Relaxed structures: CdP2

In CdP2, a fraction x of the Cd atoms was replaced by Zn. Every composition used one cell of 12 atoms with 4 of these sites, and the atoms and the lattice relaxed.

CdP2 (Pna21), relaxed in BEEF-vdW (VASP):
{"group": "Pna2_1", "cell": {"a": 10.073, "b": 5.504, "c": 5.255}, "sites": [["Cd", "4a", 0.1531, 0.8973, 0], ["P", "4a", 0.0069, 0.2758, 0.8512], ["P", "4a", 0.1182, 0.5578, 0.6526]]}

ZnCd3P8 (P1), relaxed in PBEsol (our DFT code):
12
Lattice="9.6946 -0.043 -0.0494 -0.0236 5.2991 0.0034 -0.0262 0.0033 5.1124" pbc="T T T"
Zn 1.405 4.788 0.017
P 3.554 0.242 0.728
P 8.559 2.306 0.767
P 4.73 4.022 1.716
P 0.005 3.935 1.764
Cd 8.222 0.508 2.541
Cd 3.293 2.065 2.5
P 5.96 4.937 3.294
P 1.203 3.078 3.444
P 4.825 1.162 4.305
P 0.12 1.43 4.39
Cd 6.297 3.126 5.06

ZnCdP4 (Pc), relaxed in PBEsol (our DFT code):
{"group": "Pc", "cell": {"a": 5.071, "b": 5.225, "c": 9.509, "beta": 91.21}, "sites": [["Cd", "2a", 0.5029, 0.3603, 0.6555], ["P", "2a", 0.1441, 0.4733, 0.9898], ["P", "2a", 0.33, 0.1643, 0.8745], ["P", "2a", 0.6645, 0.0001, 0.4999], ["P", "2a", 0.8514, 0.2958, 0.1276], ["Zn", "2a", 0.9995, 0.1611, 0.3526]]}

ZnCdP4 (Pc), relaxed in BEEF-vdW (VASP):
{"group": "Pc", "cell": {"a": 5.164, "b": 5.33, "c": 9.697, "beta": 91.37}, "sites": [["Cd", "2a", 0.5037, 0.362, 0.6564], ["P", "2a", 0.1427, 0.4678, 0.9895], ["P", "2a", 0.3314, 0.1663, 0.877], ["P", "2a", 0.6625, 0.0034, 0.0003], ["P", "2a", 0.854, 0.2922, 0.1245], ["Zn", "2a", 0.9981, 0.1597, 0.3522]]}

ZnCdP4 (Pc), relaxed in r2SCAN+D3(BJ)-ATM (our DFT code):
{"group": "Pc", "cell": {"a": 5.087, "b": 5.238, "c": 9.525, "beta": 91.33}, "sites": [["Cd", "2a", 0.5037, 0.3616, 0.6562], ["P", "2a", 0.1431, 0.4708, 0.9896], ["P", "2a", 0.33, 0.1644, 0.8752], ["P", "2a", 0.6638, 0.0004, 0.9997], ["P", "2a", 0.8527, 0.2932, 0.1266], ["Zn", "2a", 0.9991, 0.1616, 0.3528]]}

ZnCdP4 (Pc), relaxed in vdW-DF-C09 (SIESTA):
{"group": "Pc", "cell": {"a": 5.089, "b": 5.235, "c": 9.537, "beta": 91.25}, "sites": [["Cd", "2a", 0.5038, 0.3654, 0.6568], ["P", "2a", 0.1446, 0.4757, 0.9897], ["P", "2a", 0.3296, 0.1635, 0.8728], ["P", "2a", 0.6635, 0.0053, 0.5001], ["P", "2a", 0.8512, 0.294, 0.1283], ["Zn", "2a", 0.9998, 0.1602, 0.3523]]}

Zn3CdP8 (P1), relaxed in PBEsol (our DFT code):
12
Lattice="9.3603 -0.0469 0.05 -0.0257 5.1466 -0.0003 0.0265 -0.0003 5.018" pbc="T T T"
Zn 1.365 4.61 0.019
P 3.397 0.357 0.825
P 8.228 2.104 0.914
P 9.346 3.741 1.812
P 4.547 3.929 1.76
Zn 3.26 2.066 2.499
Zn 8.018 0.423 2.576
P 5.849 4.868 3.257
P 1.256 2.91 3.363
P 4.645 1.228 4.205
P 0.095 1.278 4.239
Cd 6.162 3.082 5.014

ZnP2 (Pna21), relaxed in BEEF-vdW (VASP):
{"group": "Pna2_1", "cell": {"a": 9.36, "b": 5.168, "c": 5.056}, "sites": [["P", "4a", 0.0039, 0.2605, 0.8434], ["P", "4a", 0.13, 0.5678, 0.6617], ["Zn", "4a", 0.1491, 0.9018, 0.9987]]}

ZnP2 (Pna21), relaxed in vdW-DF-C09 (SIESTA):
{"group": "Pna2_1", "cell": {"a": 9.229, "b": 5.105, "c": 4.999}, "sites": [["P", "4a", 0.0038, 0.2543, 0.8418], ["P", "4a", 0.134, 0.5708, 0.6643], ["Zn", "4a", 0.1489, 0.9012, 0.9978]]}
